Relaxed structures: La6Pb3O2

In La6Pb3O2, every La atom was replaced by Y, Pr, Nd or Lu. Each began in the structure of La6Pb3O2, and the atoms and the lattice relaxed within its symmetry.

La6Pb3O2 (I4/mmm), relaxed in LDA (our DFT code):
{"group": "I4/mmm", "cell": {"a": 4.819, "c": 26.35}, "sites": [["La", "4e", 0, 0, 0.3044], ["La", "8g", 0, 0.5, 0.0831], ["O", "4e", 0, 0, 0.3957], ["Pb", "2a", 0, 0, 0], ["Pb", "4e", 0, 0, 0.1779]]}

Y6Pb3O2 (I4/mmm), relaxed in PBEsol (VASP):
{"group": "I4/mmm", "cell": {"a": 4.605, "c": 24.932}, "sites": [["O", "4e", 0, 0, 0.4004], ["Pb", "2a", 0, 0, 0], ["Pb", "4e", 0, 0, 0.1797], ["Y", "4e", 0, 0, 0.3066], ["Y", "8g", 0, 0.5, 0.0838]]}

Y6Pb3O2 (I4/mmm), relaxed in LDA (our DFT code):
{"group": "I4/mmm", "cell": {"a": 4.558, "c": 24.723}, "sites": [["O", "4e", 0, 0, 0.4001], ["Pb", "2a", 0, 0, 0], ["Pb", "4e", 0, 0, 0.1797], ["Y", "4e", 0, 0, 0.3064], ["Y", "8g", 0, 0.5, 0.0839]]}

Y6Pb3O2 (I4/mmm), relaxed in HSE06 (our DFT code):
{"group": "I4/mmm", "cell": {"a": 4.655, "c": 25.044}, "sites": [["O", "4e", 0, 0, 0.4006], ["Pb", "2a", 0, 0, 0], ["Pb", "4e", 0, 0, 0.1796], ["Y", "4e", 0, 0, 0.3068], ["Y", "8g", 0, 0.5, 0.0837]]}

Lu6Pb3O2 (I4/mmm), relaxed in PBEsol (VASP):
{"group": "I4/mmm", "cell": {"a": 4.515, "c": 24.292}, "sites": [["Lu", "4e", 0, 0, 0.3075], ["Lu", "8g", 0, 0.5, 0.0844], ["O", "4e", 0, 0, 0.4022], ["Pb", "2a", 0, 0, 0], ["Pb", "4e", 0, 0, 0.1804]]}

Lu6Pb3O2 (I4/mmm), relaxed in LDA (our DFT code):
{"group": "I4/mmm", "cell": {"a": 4.451, "c": 24.052}, "sites": [["Lu", "4e", 0, 0, 0.3076], ["Lu", "8g", 0, 0.5, 0.0844], ["O", "4e", 0, 0, 0.4017], ["Pb", "2a", 0, 0, 0], ["Pb", "4e", 0, 0, 0.1805]]}

Lu6Pb3O2 (I4/mmm), relaxed in HSE06 (our DFT code):
{"group": "I4/mmm", "cell": {"a": 4.574, "c": 24.494}, "sites": [["Lu", "4e", 0, 0, 0.3076], ["Lu", "8g", 0, 0.5, 0.0842], ["O", "4e", 0, 0, 0.4021], ["Pb", "2a", 0, 0, 0], ["Pb", "4e", 0, 0, 0.18]]}

Lu6Pb3O2 (I4/mmm), held on the lattice of La6Pb3O2, relaxed in r2SCAN (our DFT code):
{"group": "I4/mmm", "cell": {"a": 4.938, "c": 26.811}, "sites": [["Lu", "4e", 0, 0, 0.3296], ["Lu", "8g", 0, 0.5, 0.0786], ["O", "4e", 0, 0, 0.4092], ["Pb", "2a", 0, 0, 0], ["Pb", "4e", 0, 0, 0.1674]]}

Lu6Pb3O2 (I4/mmm), held on the lattice of La6Pb3O2, relaxed in PBEsol (VASP):
{"group": "I4/mmm", "cell": {"a": 4.865, "c": 26.542}, "sites": [["Lu", "4e", 0, 0, 0.3256], ["Lu", "8g", 0, 0.5, 0.0802], ["O", "4e", 0, 0, 0.4071], ["Pb", "2a", 0, 0, 0], ["Pb", "4e", 0, 0, 0.1701]]}

Lu6Pb3O2 (I4/mmm), held on the lattice of La6Pb3O2, relaxed in LDA (our DFT code):
{"group": "I4/mmm", "cell": {"a": 4.82, "c": 26.347}, "sites": [["Lu", "4e", 0, 0, 0.3278], ["Lu", "8g", 0, 0.5, 0.079], ["O", "4e", 0, 0, 0.4084], ["Pb", "2a", 0, 0, 0], ["Pb", "4e", 0, 0, 0.1679]]}

Lu6Pb3O2 (I4/mmm), held on the lattice of La6Pb3O2, relaxed in HSE06 (our DFT code):
{"group": "I4/mmm", "cell": {"a": 4.928, "c": 26.745}, "sites": [["Lu", "4e", 0, 0, 0.3262], ["Lu", "8g", 0, 0.5, 0.0802], ["O", "4e", 0, 0, 0.4069], ["Pb", "2a", 0, 0, 0], ["Pb", "4e", 0, 0, 0.1696]]}
